Relaxed structures from a DFT study of Au on Hf's site in HfZrO4 (Cmmm)

They can include metastable forms and reference structures, such as a clean host or a free molecule. Learned potentials proposed many of the starting structures, and made any amorphous part.

A periodic cell (AuHf23O96Zr24, charge -3), relaxed in r2SCAN:
144
Lattice="-13.71 0 0 -6.855 -6.8707 9.7154 -6.855 6.8707 9.7154" pbc="T T T"
Zr -10.322 -0.002 1.585
Zr -3.386 -0.002 1.586
O -8.927 -0.018 3.249
Hf -6.855 -0.002 3.241
O -4.784 -0.018 3.249
Hf -13.71 0.068 3.236
O -15.807 0.011 3.26
O -11.614 0.008 3.258
O -17.109 -2.124 4.842
O -10.311 -2.124 4.842
O -6.855 -1.335 4.839
Zr -10.273 -0.009 4.836
Zr -3.438 -0.008 4.837
O -6.855 1.302 4.848
Zr -6.855 -3.435 4.86
O -13.71 -1.351 4.914
O -13.71 1.333 4.931
O -17.119 2.103 4.854
O -10.301 2.103 4.854
Zr -6.855 3.438 4.874
O -8.217 -3.38 6.445
O -5.493 -3.38 6.445
O -15.055 -3.456 6.477
O -12.365 -3.457 6.477
Hf -17.14 -3.436 6.471
Hf -10.28 -3.436 6.471
O -15.794 -0.025 6.48
Hf -13.71 -0.029 6.481
O -11.626 -0.024 6.48
O -8.939 -0.022 6.477
Hf -6.855 -0.029 6.478
O -4.771 -0.022 6.478
O -8.214 3.308 6.463
O -5.495 3.307 6.463
Hf -17.147 3.417 6.48
O -15.061 3.443 6.487
O -12.359 3.442 6.487
Hf -10.273 3.417 6.48
O -6.851 5.362 7.694
O -6.854 -5.442 7.872
O -13.71 -5.558 8.101
O -17.12 -4.752 8.076
O -10.3 -4.752 8.076
Zr -13.71 -3.458 8.091
Zr -6.855 -3.506 8.101
O -17.124 -2.125 8.104
O -10.296 -2.125 8.104
O -13.71 -1.345 8.113
O -6.855 -1.333 8.088
Zr -17.137 -0.019 8.089
Zr -10.283 -0.02 8.088
O -13.71 1.312 8.108
O -6.855 1.265 8.079
O -17.091 2.086 8.089
O -10.328 2.086 8.088
Zr -13.71 3.426 8.091
Zr -6.854 3.373 8.109
O -17.185 4.731 8.105
O -10.235 4.731 8.105
O -13.709 5.528 8.095
O -18.352 -6.782 9.715
O -9.068 -6.781 9.716
Hf -17.145 -3.467 9.715
O -15.056 -3.456 9.715
O -12.364 -3.456 9.716
Hf -10.274 -3.467 9.716
O -19.209 -3.432 9.716
O -8.211 -3.432 9.715
Hf -6.855 -0.052 9.715
O -18.477 -0.018 9.716
O -15.79 -0.018 9.715
Hf -13.71 -0.01 9.715
O -11.629 -0.018 9.715
O -8.943 -0.019 9.715
O -19.184 3.204 9.716
O -8.235 3.204 9.715
Hf -17.139 3.403 9.715
O -15.055 3.427 9.715
O -12.364 3.427 9.716
Hf -10.28 3.403 9.715
Au -6.855 5.83 9.715
O -15.76 6.839 9.715
Hf -13.71 6.846 9.715
O -11.659 6.839 9.716
O -13.71 -5.558 11.33
Zr -20.565 -3.506 11.33
Zr -13.71 -3.458 11.34
O -17.124 -2.125 11.327
O -10.296 -2.125 11.327
O -20.565 -1.333 11.342
O -13.71 -1.345 11.318
Zr -17.136 -0.019 11.342
Zr -10.283 -0.019 11.342
O -13.71 1.312 11.323
O -17.091 2.086 11.342
O -10.328 2.086 11.342
Zr -20.565 3.373 11.322
Zr -13.71 3.426 11.34
O -17.184 4.731 11.326
O -10.234 4.731 11.326
O -13.71 5.528 11.336
O -17.12 -4.752 11.355
O -10.3 -4.752 11.355
O -20.565 1.265 11.351
O -20.565 -5.442 11.559
O -20.572 5.362 11.735
O -15.061 3.443 12.944
O -12.359 3.442 12.944
O -15.055 -3.456 12.954
O -12.365 -3.456 12.954
O -21.927 -3.38 12.986
O -19.203 -3.379 12.986
Hf -17.14 -3.436 12.96
Hf -10.28 -3.436 12.96
O -22.648 -0.022 12.953
Hf -20.564 -0.029 12.953
O -18.481 -0.022 12.953
O -15.794 -0.025 12.951
Hf -13.709 -0.029 12.95
O -11.625 -0.024 12.95
O -21.924 3.306 12.969
O -19.205 3.309 12.967
Hf -17.147 3.417 12.951
Hf -10.273 3.417 12.951
O -13.71 -1.351 14.517
O -13.71 1.333 14.499
Zr -20.565 -3.435 14.571
O -17.109 -2.124 14.589
O -10.311 -2.123 14.589
O -20.565 -1.335 14.591
Zr -23.982 -0.008 14.594
Zr -17.147 -0.009 14.595
O -20.564 1.302 14.583
O -17.119 2.103 14.576
O -10.301 2.103 14.577
Zr -20.565 3.438 14.557
O -22.636 -0.018 16.182
Hf -20.565 -0.002 16.19
O -18.493 -0.018 16.182
O -15.806 0.009 16.172
O -11.613 0.01 16.171
Hf -13.71 0.069 16.194
Zr -24.034 -0.002 17.845
Zr -17.097 -0.002 17.846

A periodic cell (AuHf23O96Zr24, charge -2, atomic moments summing to 1 μB), relaxed in r2SCAN:
144
Lattice="-13.71 0 0 -6.855 -6.8707 9.7154 -6.855 6.8707 9.7154" pbc="T T T"
O -11.577 0 0.001
O -8.934 0 0
Hf -6.855 0 0
O -4.776 0 0
O -2.133 0 -0.001
Au 0 0 0
Zr -10.312 0.004 1.611
Zr -3.397 0.004 1.611
Hf -13.71 0.003 3.233
O -8.934 -0.004 3.239
Hf -6.855 -0.004 3.241
O -4.775 -0.004 3.238
O -15.803 -0.032 3.254
O -11.617 -0.031 3.254
O -6.855 -1.335 4.849
Zr -10.278 -0.001 4.847
Zr -3.433 -0.001 4.847
O -6.855 1.302 4.842
O -17.096 2.108 4.839
O -10.323 2.108 4.839
Zr -13.71 -3.426 4.857
O -17.135 -2.116 4.859
O -10.286 -2.116 4.859
O -13.71 -1.331 4.906
O -13.71 1.341 4.915
Zr -6.855 3.437 4.873
O -8.227 3.294 6.436
O -5.483 3.291 6.436
Hf -17.141 -3.438 6.478
O -15.058 -3.441 6.484
O -12.362 -3.441 6.484
Hf -10.279 -3.438 6.479
O -8.206 -3.418 6.467
O -5.503 -3.419 6.467
O -15.797 -0.003 6.484
Hf -13.71 0.004 6.477
O -11.623 -0.003 6.484
O -8.939 -0.006 6.478
Hf -6.855 -0.011 6.479
O -4.771 -0.006 6.477
Hf -17.141 3.417 6.472
O -15.055 3.449 6.482
O -12.365 3.449 6.482
Hf -10.279 3.417 6.472
O -6.852 5.325 7.682
O -6.855 -5.501 7.974
O -13.71 -5.543 8.104
O -17.138 -4.755 8.096
O -10.282 -4.755 8.096
Zr -6.855 -3.468 8.106
Zr -13.71 -3.439 8.1
O -17.137 -2.115 8.102
O -10.284 -2.115 8.102
O -13.71 -1.326 8.108
O -6.855 -1.333 8.097
Zr -17.141 -0.004 8.097
Zr -10.28 -0.004 8.097
O -13.71 1.327 8.107
O -6.855 1.282 8.087
O -17.125 2.106 8.106
O -10.295 2.106 8.106
Zr -13.71 3.442 8.087
Zr -6.854 3.417 8.083
O -17.155 4.749 8.08
O -10.266 4.749 8.081
O -13.71 5.551 8.098
O -19.216 -3.433 9.722
Hf -17.142 -3.445 9.72
O -15.058 -3.445 9.717
O -12.362 -3.446 9.718
Hf -10.278 -3.445 9.72
O -8.204 -3.432 9.721
O -18.482 0 9.716
O -15.791 0 9.715
Hf -13.71 0 9.715
O -11.629 0 9.716
O -8.938 0 9.715
Hf -6.855 0 9.715
O -19.216 3.432 9.71
Hf -17.142 3.445 9.711
O -15.058 3.445 9.713
O -12.362 3.445 9.714
Hf -10.278 3.445 9.711
O -8.204 3.433 9.709
O -13.71 -5.551 11.333
Zr -20.565 -3.417 11.348
Zr -13.71 -3.442 11.344
O -17.125 -2.106 11.325
O -10.295 -2.106 11.325
O -20.565 -1.283 11.344
O -13.71 -1.327 11.323
Zr -17.14 0.004 11.334
Zr -10.279 0.004 11.334
O -20.565 1.333 11.334
O -13.71 1.325 11.323
O -17.136 2.115 11.329
O -10.283 2.115 11.329
Zr -13.71 3.439 11.331
Zr -20.565 3.467 11.325
O -17.138 4.754 11.335
O -10.282 4.754 11.335
O -13.71 5.543 11.327
O -17.154 -4.749 11.35
O -10.265 -4.749 11.351
O -20.565 5.5 11.457
O -20.567 -5.325 11.749
O -15.055 -3.449 12.949
O -12.365 -3.449 12.949
O -15.797 0.003 12.947
O -11.623 0.003 12.947
O -15.058 3.441 12.947
O -12.362 3.441 12.947
Hf -17.141 -3.417 12.959
Hf -10.279 -3.417 12.959
O -21.937 -3.292 12.995
O -19.193 -3.293 12.995
O -22.649 0.005 12.954
Hf -20.565 0.011 12.952
O -18.481 0.006 12.953
Hf -13.71 -0.004 12.954
O -21.916 3.419 12.964
O -19.213 3.418 12.963
Hf -17.141 3.438 12.952
Hf -10.279 3.438 12.952
O -13.71 -1.341 14.516
O -13.71 1.331 14.524
Zr -20.565 -3.437 14.558
O -17.097 -2.108 14.592
O -10.324 -2.108 14.592
O -20.565 -1.302 14.589
Zr -23.987 0.001 14.584
Zr -17.142 0.001 14.584
O -20.565 1.334 14.582
O -17.134 2.116 14.572
O -10.285 2.116 14.572
Zr -13.71 3.426 14.574
O -22.645 0.003 16.193
Hf -20.565 0.003 16.189
O -18.485 0.004 16.192
O -15.803 0.03 16.177
Hf -13.71 -0.004 16.198
O -11.617 0.032 16.176
Zr -24.024 -0.004 17.82
Zr -17.108 -0.004 17.82

A periodic cell (AuHf23O96Zr24, atomic moments summing to 0.9 μB), relaxed in r2SCAN:
144
Lattice="-13.71 0 0 -6.855 -6.8707 9.7154 -6.855 6.8707 9.7154" pbc="T T T"
O -11.673 0 0.001
O -8.962 0 0
Hf -6.855 0 0
O -4.748 0 0.001
O -2.037 0 -0.001
Au 0 0 0
Zr -10.3 0.001 1.631
Zr -3.408 0.001 1.631
O -11.627 -0.02 3.249
O -8.941 -0.004 3.232
Hf -6.855 -0.01 3.234
O -4.768 -0.004 3.231
O -15.793 -0.021 3.25
Hf -13.71 0.019 3.257
Zr -13.71 -3.422 4.852
O -10.274 -2.115 4.864
O -3.437 -2.115 4.864
O -13.71 -1.319 4.878
O -6.855 -1.337 4.853
Zr -10.28 -0.002 4.863
Zr -3.43 -0.002 4.863
O -13.71 1.334 4.872
O -6.855 1.302 4.85
O -17.126 2.11 4.851
O -10.294 2.11 4.851
Zr -6.855 3.422 4.852
O -8.198 -3.468 6.489
O -5.512 -3.469 6.489
Hf -17.137 -3.442 6.479
O -15.055 -3.436 6.476
O -12.365 -3.436 6.476
Hf -10.283 -3.442 6.479
O -15.792 0.002 6.48
Hf -13.71 0.004 6.484
O -11.628 0.003 6.48
O -8.935 -0.008 6.479
Hf -6.855 -0.016 6.473
O -4.775 -0.008 6.479
Hf -17.141 3.428 6.476
O -15.058 3.442 6.483
O -12.362 3.442 6.483
Hf -10.279 3.428 6.476
O -8.204 3.387 6.46
O -5.506 3.386 6.459
O -6.851 5.455 7.932
O -6.855 -5.588 8.127
O -13.71 -5.545 8.105
O -17.134 -4.76 8.098
O -10.287 -4.76 8.098
Zr -13.71 -3.433 8.097
Zr -6.855 -3.439 8.116
O -17.138 -2.116 8.096
O -10.283 -2.116 8.096
O -13.71 -1.321 8.099
O -6.855 -1.341 8.101
Zr -17.137 -0.003 8.098
Zr -10.283 -0.002 8.098
O -13.71 1.325 8.101
O -6.855 1.294 8.088
O -17.135 2.11 8.101
O -10.285 2.11 8.101
Zr -13.71 3.438 8.096
Zr -6.855 3.411 8.091
O -17.147 4.758 8.091
O -10.274 4.758 8.091
O -13.71 5.554 8.098
O -19.219 -3.429 9.72
Hf -17.137 -3.44 9.716
O -15.056 -3.437 9.715
O -12.364 -3.437 9.716
Hf -10.282 -3.44 9.716
O -8.201 -3.428 9.719
O -18.483 0 9.716
O -15.791 0 9.716
Hf -13.71 0 9.716
O -11.629 0 9.716
O -8.936 0 9.716
Hf -6.855 0 9.716
O -19.219 3.428 9.713
Hf -17.138 3.44 9.715
O -15.056 3.437 9.716
O -12.364 3.437 9.716
Hf -10.282 3.44 9.715
O -8.201 3.429 9.712
O -13.71 -5.554 11.333
O -17.146 -4.758 11.341
O -10.273 -4.758 11.341
Zr -20.565 -3.411 11.341
Zr -13.71 -3.438 11.336
O -17.135 -2.11 11.331
O -10.285 -2.11 11.331
O -20.565 -1.294 11.343
O -13.71 -1.325 11.33
Zr -17.137 0.002 11.334
Zr -10.283 0.003 11.334
O -20.565 1.341 11.33
O -13.71 1.321 11.333
O -17.137 2.116 11.335
O -10.282 2.116 11.335
Zr -20.565 3.439 11.316
Zr -13.71 3.433 11.335
O -17.133 4.76 11.333
O -10.286 4.76 11.333
O -13.71 5.545 11.327
O -20.565 5.588 11.304
O -20.568 -5.455 11.499
O -15.058 -3.442 12.948
O -12.362 -3.442 12.948
Hf -13.71 -0.004 12.947
O -21.908 3.468 12.942
O -19.222 3.468 12.942
O -21.914 -3.386 12.972
O -19.216 -3.387 12.972
Hf -17.141 -3.428 12.955
Hf -10.279 -3.428 12.955
O -22.645 0.008 12.953
Hf -20.565 0.016 12.959
O -18.485 0.008 12.952
O -15.792 -0.003 12.951
O -11.628 -0.002 12.951
Hf -17.137 3.442 12.953
O -15.055 3.436 12.955
O -12.365 3.436 12.955
Hf -10.283 3.442 12.953
Zr -20.565 -3.422 14.579
O -17.126 -2.11 14.58
O -10.294 -2.11 14.58
O -20.565 -1.302 14.581
O -13.71 -1.334 14.559
Zr -17.14 0.002 14.569
Zr -10.28 0.002 14.569
O -20.565 1.337 14.578
O -13.71 1.319 14.553
O -23.983 2.115 14.567
O -17.146 2.115 14.567
Zr -13.71 3.422 14.579
O -22.652 0.004 16.201
Hf -20.565 0.01 16.198
O -18.479 0.004 16.2
O -15.793 0.02 16.182
Hf -13.71 -0.019 16.174
O -11.627 0.021 16.181
Zr -24.012 -0.001 17.8
Zr -17.12 -0.001 17.8

A periodic cell (AuHf23O96Zr24, charge -3), relaxed in r2SCAN:
144
Lattice="-13.71 0 0 -6.855 -6.8707 9.7154 -6.855 6.8707 9.7154" pbc="T T T"
Hf -6.853 0 0
O -4.786 -0.001 0
Zr -10.321 -0.001 1.6
Zr -3.382 0 1.6
Hf -13.71 -0.005 3.241
O -8.933 0 3.243
Hf -6.855 -0.002 3.241
O -4.778 0.001 3.24
O -15.809 -0.004 3.264
O -11.613 0.001 3.26
O -17.103 -2.111 4.844
O -10.321 -2.111 4.843
O -6.854 -1.316 4.836
Zr -10.277 0 4.841
Zr -3.438 0 4.841
O -6.855 1.315 4.837
O -17.102 2.112 4.844
O -10.32 2.112 4.844
Zr -13.711 3.427 4.847
Zr -6.856 -3.445 4.869
O -13.71 -1.342 4.939
O -13.711 1.341 4.941
Zr -6.856 3.44 4.867
O -8.226 -3.303 6.436
O -5.486 -3.306 6.438
O -8.225 3.31 6.436
O -5.487 3.31 6.437
Hf -17.146 -3.421 6.474
O -15.06 -3.45 6.486
O -12.362 -3.45 6.486
Hf -10.275 -3.421 6.474
O -15.799 -0.001 6.487
Hf -13.712 0 6.487
O -11.624 0 6.487
O -8.94 -0.001 6.476
Hf -6.857 -0.002 6.474
O -4.773 0 6.477
Hf -17.146 3.423 6.474
Hf -10.276 3.423 6.474
O -15.06 3.451 6.486
O -12.362 3.451 6.487
O -6.861 -5.338 7.691
O -6.858 5.344 7.711
O -13.71 -5.546 8.102
O -17.152 -4.748 8.083
O -10.269 -4.748 8.083
Zr -13.711 -3.444 8.091
Zr -6.856 -3.431 8.094
O -17.126 -2.109 8.109
O -10.298 -2.108 8.109
O -13.711 -1.331 8.117
O -6.856 -1.295 8.089
Zr -17.141 0 8.092
Zr -10.281 0 8.092
O -13.711 1.331 8.116
O -6.857 1.295 8.087
O -17.125 2.109 8.107
O -10.297 2.109 8.107
Zr -13.711 3.444 8.091
Zr -6.856 3.435 8.094
O -17.154 4.748 8.085
O -10.268 4.749 8.086
O -13.71 5.545 8.102
O -18.403 -6.862 9.716
O -9.012 -6.862 9.715
Au -20.56 -6.827 9.716
O -15.06 -3.452 9.715
O -12.362 -3.453 9.716
O -19.214 -3.426 9.716
Hf -17.146 -3.45 9.716
Hf -10.276 -3.449 9.715
O -8.208 -3.422 9.715
O -18.481 0.001 9.716
O -15.794 0 9.715
Hf -13.711 0 9.715
O -11.628 0.001 9.716
O -8.941 0.001 9.715
Hf -6.856 0.004 9.715
O -19.214 3.422 9.716
Hf -17.146 3.447 9.715
Hf -10.276 3.447 9.715
O -8.208 3.421 9.715
O -15.06 3.451 9.715
O -12.361 3.451 9.716
O -15.777 6.869 9.715
O -13.711 -5.546 11.329
O -17.151 -4.748 11.347
O -10.267 -4.748 11.348
Zr -20.567 -3.431 11.337
Zr -13.711 -3.444 11.34
O -17.125 -2.109 11.322
O -10.297 -2.108 11.322
O -20.567 -1.295 11.342
O -13.711 -1.332 11.313
Zr -17.141 0 11.339
Zr -10.281 0 11.339
O -20.567 1.295 11.344
O -13.712 1.331 11.315
O -17.125 2.109 11.324
O -10.297 2.109 11.324
Zr -20.567 3.435 11.336
Zr -13.711 3.444 11.34
O -17.153 4.748 11.346
O -10.268 4.748 11.345
O -13.71 5.545 11.328
O -20.578 -5.338 11.739
O -20.568 5.343 11.721
O -15.06 -3.45 12.944
O -12.362 -3.45 12.944
O -15.799 -0.001 12.944
Hf -13.711 -0.001 12.944
O -11.623 0 12.944
O -15.06 3.451 12.945
O -12.362 3.451 12.944
Hf -17.146 -3.422 12.957
Hf -10.276 -3.42 12.957
O -21.936 -3.301 12.995
O -19.197 -3.308 12.993
O -22.649 -0.001 12.955
Hf -20.566 -0.001 12.957
O -18.483 0 12.954
O -21.936 3.309 12.995
O -19.197 3.31 12.994
Hf -17.146 3.423 12.957
Hf -10.276 3.423 12.957
O -13.711 -1.342 14.492
O -13.711 1.341 14.489
O -17.104 -2.111 14.587
O -10.321 -2.111 14.588
O -20.564 -1.316 14.595
Zr -23.986 0.001 14.59
Zr -17.147 0 14.59
O -20.566 1.315 14.594
O -17.102 2.112 14.587
O -10.32 2.112 14.587
Zr -20.566 3.44 14.564
O -22.643 0.001 16.189
Hf -20.565 -0.001 16.19
O -18.488 0.002 16.19
O -15.809 -0.003 16.168
Hf -13.711 -0.006 16.19
O -11.613 -0.001 16.17
Zr -24.034 0 17.83
Zr -17.095 0 17.831

A periodic cell (AuHf11O48Zr12, charge +1), relaxed in HSE06:
72
Lattice="6.855 -6.8707 0 -6.855 -6.8707 0 0 0 -9.7154" pbc="T T T"
O 1.337 -3.45 -9.714
Au 0.004 -0.009 -9.709
O 0.007 -12.464 -8.174
O -0.001 -1.298 -8.173
Zr 0.004 -10.292 -8.111
O -3.419 -8.983 -8.096
O 3.434 -8.983 -8.096
O 0.004 -8.209 -8.099
Zr -3.432 -6.88 -8.078
Zr 3.445 -6.88 -8.078
O 0.005 -5.552 -8.099
O -3.422 -4.778 -8.097
O 3.431 -4.778 -8.097
Zr 0.004 -3.467 -8.11
O -1.321 -10.352 -6.486
O 1.331 -10.349 -6.487
O -4.767 -6.882 -6.474
O -2.093 -6.88 -6.487
Hf 0.005 -6.88 -6.472
O 2.105 -6.881 -6.489
O 4.777 -6.878 -6.472
Hf -3.421 -3.446 -6.479
O -1.32 -3.411 -6.486
O 1.331 -3.41 -6.487
Hf 3.432 -3.445 -6.479
Hf 0.007 -0.009 -6.475
O 0.006 -12.437 -4.857
Zr 0.005 -10.32 -4.858
O -3.402 -8.984 -4.858
O 3.413 -8.984 -4.858
O 0.005 -8.212 -4.858
Zr -3.422 -6.881 -4.858
Zr 3.432 -6.879 -4.858
O 0.007 -5.548 -4.857
O -3.404 -4.777 -4.857
O 3.412 -4.776 -4.857
Zr 0.006 -3.441 -4.858
O 0.005 -1.323 -4.858
O -1.321 -10.352 -3.228
O 1.331 -10.35 -3.229
O -4.766 -6.882 -3.243
O -2.093 -6.88 -3.228
Hf 0.005 -6.881 -3.243
O 2.103 -6.881 -3.228
O 4.777 -6.879 -3.242
Hf -3.421 -3.446 -3.237
O -1.32 -3.41 -3.228
O 1.33 -3.408 -3.228
Hf 3.432 -3.444 -3.237
Hf 0.006 -0.01 -3.243
Zr 0.006 -10.292 -1.604
O -3.419 -8.983 -1.619
O 3.432 -8.983 -1.619
O 0.005 -8.21 -1.616
Zr -3.433 -6.88 -1.637
Zr 3.442 -6.88 -1.638
O 0.006 -5.552 -1.617
O -3.423 -4.778 -1.619
O 3.429 -4.777 -1.619
Zr 0.006 -3.467 -1.604
O 0.011 -12.467 -1.539
O 0.004 -1.294 -1.538
O -1.328 -10.31 -0.001
O 1.338 -10.306 0
O -4.848 -6.884 0
O -2.122 -6.879 0
Hf 0.005 -6.878 0
O 2.131 -6.881 0.001
O 4.858 -6.877 -0.003
O -1.328 -3.454 0
Hf -3.423 -3.445 0
Hf 3.432 -3.445 0

A periodic cell (AuHf11O48Zr12, net moment 1 μB), relaxed in HSE06:
72
Lattice="6.855 -6.8707 0 -6.855 -6.8707 0 0 0 -9.7154" pbc="T T T"
O -1.334 -10.296 -9.709
O 1.335 -10.297 -9.708
O 0 -1.285 -8.164
Zr 0 -10.289 -8.089
O -3.43 -8.973 -8.104
O 3.433 -8.972 -8.104
O 0 -8.179 -8.098
Zr -3.45 -6.868 -8.088
Zr 3.454 -6.867 -8.088
O 0 -5.531 -8.101
O -3.434 -4.763 -8.09
O 3.437 -4.763 -8.09
Zr 0.001 -3.436 -8.117
O -0.004 -12.329 -7.957
Hf 0.002 -13.734 -6.483
Hf -3.424 -10.292 -6.477
O -1.339 -10.263 -6.459
O 1.341 -10.263 -6.46
Hf 3.425 -10.292 -6.478
O -4.761 -6.896 -6.47
O -2.098 -6.871 -6.49
Hf 0.001 -6.873 -6.476
O 2.101 -6.871 -6.49
O 4.762 -6.897 -6.468
O -1.328 -3.405 -6.494
O 1.33 -3.406 -6.494
O 0.001 -12.414 -4.869
Zr 0 -10.313 -4.854
O 0.001 -8.197 -4.852
Zr -3.421 -6.872 -4.859
Zr 3.423 -6.872 -4.858
O 0 -5.547 -4.864
O -3.427 -4.768 -4.872
O 3.429 -4.768 -4.872
Zr 0.001 -3.431 -4.862
O -3.428 -8.976 -4.844
O 3.429 -8.976 -4.843
O 0 -1.33 -4.848
O -1.339 -3.481 -3.256
O 1.341 -3.481 -3.257
O -1.328 -10.338 -3.222
O 1.33 -10.339 -3.222
O -2.099 -6.873 -3.226
Hf 0 -6.872 -3.24
O 2.1 -6.873 -3.227
O -4.76 -6.847 -3.248
O 4.762 -6.849 -3.246
Hf -3.424 -3.452 -3.239
Hf 3.426 -3.452 -3.239
Hf 0 -0.01 -3.234
O 0.005 -1.415 -1.759
O 0.002 -12.459 -1.553
Zr 0.001 -10.308 -1.599
O -3.436 -8.981 -1.626
O 3.436 -8.981 -1.626
O 0.001 -8.213 -1.615
Zr -3.452 -6.877 -1.627
Zr 3.451 -6.876 -1.627
O 0.001 -5.565 -1.617
O -3.431 -4.772 -1.612
O 3.432 -4.771 -1.612
Zr 0.002 -3.455 -1.627
O -4.829 -6.871 0.001
O -2.122 -6.872 -0.001
Hf 0.001 -6.872 0
O 2.123 -6.872 0
O 4.83 -6.873 -0.002
Hf -3.427 -3.437 0
O -1.333 -3.447 -0.008
O 1.335 -3.448 -0.007
Hf 3.428 -3.437 0
Au 0.001 -0.001 0

A periodic cell (AuHf11O48Zr12, charge -1), relaxed in HSE06:
72
Lattice="6.855 -6.8707 0 -6.855 -6.8707 0 0 0 -9.7154" pbc="T T T"
O -1.336 -10.295 -9.708
O 1.337 -10.295 -9.707
O 0 -1.274 -8.154
Zr 0 -10.279 -8.075
O -3.439 -8.968 -8.114
O 3.442 -8.967 -8.113
O 0 -8.153 -8.097
Zr -3.462 -6.863 -8.094
Zr 3.467 -6.862 -8.095
O 0 -5.519 -8.103
O -3.448 -4.756 -8.084
O 3.45 -4.756 -8.084
Zr 0.001 -3.413 -8.113
O -0.002 -12.178 -7.699
Hf 0.002 -13.719 -6.49
Hf -3.419 -10.275 -6.475
Hf 3.42 -10.275 -6.475
O -4.752 -6.912 -6.47
O -2.102 -6.869 -6.491
Hf 0.002 -6.871 -6.473
O 2.104 -6.869 -6.491
O 4.753 -6.913 -6.469
O -1.331 -3.413 -6.497
O 1.333 -3.413 -6.497
O -1.36 -10.159 -6.43
O 1.362 -10.16 -6.431
Zr 0 -10.328 -4.861
Zr -3.423 -6.872 -4.858
Zr 3.425 -6.872 -4.859
O 0 -5.554 -4.873
O -3.457 -4.769 -4.888
O 3.461 -4.769 -4.889
Zr 0.001 -3.418 -4.855
O -0.001 -1.341 -4.867
O 0.002 -12.403 -4.848
O -3.458 -8.975 -4.827
O 3.459 -8.975 -4.828
O 0.001 -8.19 -4.843
O -1.36 -3.582 -3.284
O 1.362 -3.586 -3.287
O -1.331 -10.331 -3.219
O 1.333 -10.33 -3.219
O -2.103 -6.875 -3.224
Hf 0 -6.875 -3.242
O 2.104 -6.875 -3.225
O -4.752 -6.83 -3.248
O 4.753 -6.833 -3.245
Hf -3.419 -3.468 -3.241
Hf 3.42 -3.468 -3.241
Hf 0 -0.029 -3.227
O 0.009 -1.565 -2.014
O 0.001 -12.47 -1.563
Zr 0.001 -10.334 -1.602
O -3.449 -8.988 -1.632
O 3.449 -8.988 -1.631
O 0.001 -8.225 -1.612
Zr -3.467 -6.882 -1.622
Zr 3.463 -6.882 -1.623
O 0.002 -5.59 -1.619
O -3.44 -4.776 -1.603
O 3.44 -4.776 -1.603
Zr 0.002 -3.465 -1.643
O -4.825 -6.871 0.001
O -2.122 -6.871 -0.001
Hf 0 -6.873 -0.001
O 2.123 -6.872 0.001
O 4.826 -6.872 -0.001
O 1.336 -3.45 -0.008
Hf -3.427 -3.436 0
O -1.335 -3.449 -0.01
Hf 3.428 -3.437 0
Au 0 -0.001 0

A periodic cell (AuHf11O48Zr12, charge -2, net moment 1 μB), relaxed in HSE06:
72
Lattice="6.855 -6.8707 0 -6.855 -6.8707 0 0 0 -9.7154" pbc="T T T"
O -1.338 -10.289 -9.714
O 1.339 -10.289 -9.713
Zr 0 -10.291 -8.088
O -3.437 -8.976 -8.106
O 3.439 -8.976 -8.106
O 0.001 -8.166 -8.093
Zr -3.455 -6.865 -8.108
Zr 3.459 -6.865 -8.107
O 0 -5.536 -8.097
O -3.442 -4.755 -8.086
O 3.444 -4.755 -8.086
Zr 0.001 -3.407 -8.091
O 0 -1.38 -8.005
O -0.002 -12.187 -7.712
Hf -3.421 -10.285 -6.474
Hf 3.423 -10.286 -6.474
Hf -6.853 -6.87 -6.501
O -4.743 -6.899 -6.473
O -2.093 -6.871 -6.476
Hf 0.001 -6.866 -6.473
O 2.096 -6.87 -6.477
O 4.745 -6.899 -6.472
O -1.341 -3.465 -6.472
O 1.343 -3.465 -6.472
O -1.361 -10.165 -6.439
O 1.363 -10.167 -6.44
Zr 0.001 -10.329 -4.871
Zr -3.421 -6.872 -4.859
Zr 3.422 -6.872 -4.858
O 0 -5.553 -4.867
O -3.47 -4.768 -4.879
O 3.474 -4.768 -4.879
O 0 -1.346 -4.868
O 0.001 -12.398 -4.848
O -3.472 -8.976 -4.837
O 3.472 -8.976 -4.837
O 0.001 -8.191 -4.849
Zr 0.001 -3.415 -4.846
O -1.361 -3.576 -3.276
O 1.363 -3.579 -3.277
O -1.341 -10.279 -3.244
O 1.343 -10.279 -3.244
O -2.094 -6.874 -3.239
Hf 0 -6.878 -3.243
O 2.095 -6.873 -3.24
O -4.743 -6.844 -3.244
O 4.745 -6.846 -3.243
Hf -3.421 -3.458 -3.243
Hf 3.423 -3.458 -3.243
Hf 0 -0.004 -3.215
O 0.005 -1.557 -2.004
O 0.002 -12.364 -1.712
Zr 0.001 -10.338 -1.625
O -3.443 -8.989 -1.63
O 3.443 -8.989 -1.63
O 0.002 -8.208 -1.619
Zr -3.458 -6.879 -1.609
Zr 3.456 -6.879 -1.608
O 0.001 -5.578 -1.623
O -3.437 -4.768 -1.61
O 3.438 -4.768 -1.61
Zr 0.002 -3.453 -1.628
O -4.709 -6.872 0.001
O -2.089 -6.872 -0.001
Hf 0.001 -6.872 0
O 2.09 -6.872 0
O 4.71 -6.872 -0.001
O -1.338 -3.455 -0.003
O 1.34 -3.455 -0.002
Hf -3.427 -3.437 0
Hf 3.428 -3.437 0
Au 0.001 -0.001 0
